Crystal record: Ru2CoPtSi8 (R3m)

This crystal was derived from Ru2CoNiSi8 (R3m; itself made from CoSi2 by substitution) by replacing Ni by Pt.

The geometry is from PBEsol (VASP, 450 eV cutoff) under symmetry constraints. Values from the machine-learned potential MACE-MPA-0 follow a separate relaxation.

Computing times, on virtual CPUs of a shared server
Method | k-points | One run
PBEsol (VASP) | 9×9×9 | 2.9 min on 4 CPUs
MACE-MPA-0 | n/a | under 1 s on 1 CPU
One run is the wall time to compute the 12-atom cell from scratch, at fixed geometry with those k-points, plus any analysis of its bands, orbitals and charges, which differs between methods.

A machine-learned potential finds that this structure, once disturbed, distorts and gains at least 21 meV per atom. The density of states is a broadened average over interpolated bands, and can be 20% or more from the value at the Fermi level itself. The properties listed below are for a state with no moment on Co.

data_Ru2CoPtSi8
_symmetry_space_group_name_H-M 'R3m'
_symmetry_Int_Tables_number 160
_cell_length_a 3.801
_cell_length_b 3.801
_cell_length_c 41.524
_cell_angle_alpha 90
_cell_angle_beta 90
_cell_angle_gamma 120
loop_
_atom_site_label
_atom_site_fract_x
_atom_site_fract_y
_atom_site_fract_z
Si1 0 0 0.0656
Si2 0 0 0.696
Si3 0 0 0.8047
Si4 0 0 0.4371
Si5 0 0 0.5565
Si6 0 0 0.1907
Si7 0 0 0.3087
Si8 0 0 0.9406
Co1 0 0 0.7498
Pt1 0 0 0.0027
Ru1 0 0 0.4972
Ru2 0 0 0.2504

Property | PBEsol | MACE-MPA-0
Formation energy (eV/atom) | −0.444 | −0.373
Volume per atom (Å³) | 14.43 | 14.94
Density of states within 0.4 eV of E_F (states/eV per atom) | 0.37 | n/a

It has no band gap in PBEsol, and the states at the Fermi level are mainly Ru d and Si p.

At 0 K, MACE-MPA-0 finds almost no stiffness against one strain.